Relaxed structures: FeB

Films of FeB with (010) faces were cut to different thicknesses. Each has the bulk's composition, and bare surfaces. The in-plane lattice was held at the bulk's, and all atoms relaxed.

FeB (Pnma), spin-polarized, relaxed in PBE:
{"group": "Pnma", "cell": {"a": 5.403, "b": 2.947, "c": 3.991}, "sites": [["B", "4c", 0.0346, 0.25, 0.881], ["Fe", "4c", 0.178, 0.25, 0.3794]]}

The (010) surface of FeB (Pnma), 4.4 Å film, spin-polarized, relaxed in PBE:
12
Lattice="3.9907 0 0 0 5.4034 0 0 0 15.9473" pbc="T T F"
B 1.55 2.503 6.529
B 0.446 5.205 6.529
Fe 3.548 1.74 6.588
Fe 2.438 4.442 6.588
B 3.479 0.212 7.974
Fe 1.506 0.96 7.974
B 2.507 2.913 7.974
Fe 0.489 3.662 7.974
Fe 3.548 1.74 9.36
B 1.55 2.503 9.418
Fe 2.438 4.442 9.36
B 0.446 5.205 9.418

The (010) surface of FeB (Pnma), 5.9 Å film, spin-polarized, relaxed in PBE:
16
Lattice="3.9907 0 0 0 5.4034 0 0 0 17.4209" pbc="T T F"
B 1.537 2.498 6.535
B 0.458 5.2 6.535
Fe 3.555 1.745 6.594
Fe 2.431 4.447 6.594
B 3.498 0.201 7.959
Fe 1.505 0.961 7.962
B 2.488 2.903 7.959
Fe 0.491 3.662 7.962
Fe 3.5 1.741 9.459
B 1.503 2.501 9.462
Fe 2.486 4.443 9.459
B 0.493 5.202 9.462
Fe 1.56 0.957 10.827
Fe 0.435 3.659 10.827
B 3.533 0.203 10.886
B 2.453 2.905 10.886

The (010) surface of FeB (Pnma), 7.4 Å film, spin-polarized, relaxed in PBE:
20
Lattice="3.9907 0 0 0 5.4034 0 0 0 18.8946" pbc="T T F"
B 1.55 2.502 6.538
B 0.445 5.204 6.538
Fe 3.55 1.751 6.59
Fe 2.436 4.452 6.59
Fe 1.494 0.96 7.941
Fe 0.502 3.662 7.941
B 3.484 0.199 7.97
B 2.502 2.9 7.97
Fe 3.512 1.729 9.447
B 1.535 2.509 9.447
Fe 2.474 4.43 9.447
B 0.46 5.211 9.447
B 3.484 0.199 10.925
B 2.502 2.9 10.925
Fe 1.494 0.96 10.954
Fe 0.502 3.662 10.954
Fe 3.55 1.751 12.304
Fe 2.436 4.452 12.304
B 1.55 2.502 12.357
B 0.445 5.204 12.357

The (010) surface of FeB (Pnma), 8.8 Å film, spin-polarized, relaxed in PBE:
24
Lattice="3.9907 0 0 0 5.4034 0 0 0 20.3682" pbc="T T F"
B 1.55 2.502 6.531
B 0.445 5.204 6.531
Fe 3.55 1.748 6.594
Fe 2.436 4.45 6.594
Fe 1.496 0.953 7.942
Fe 0.499 3.655 7.942
B 3.493 0.193 7.968
B 2.493 2.895 7.968
Fe 3.511 1.738 9.434
Fe 2.475 4.44 9.434
B 1.523 2.51 9.451
B 0.472 5.212 9.451
B 3.518 0.191 10.917
Fe 1.515 0.963 10.934
B 2.468 2.893 10.917
Fe 0.48 3.665 10.934
Fe 3.492 1.749 12.426
B 1.497 2.508 12.401
Fe 2.494 4.45 12.426
B 0.498 5.21 12.401
B 3.546 0.2 13.837
Fe 1.555 0.954 13.774
B 2.44 2.901 13.837
Fe 0.441 3.655 13.774
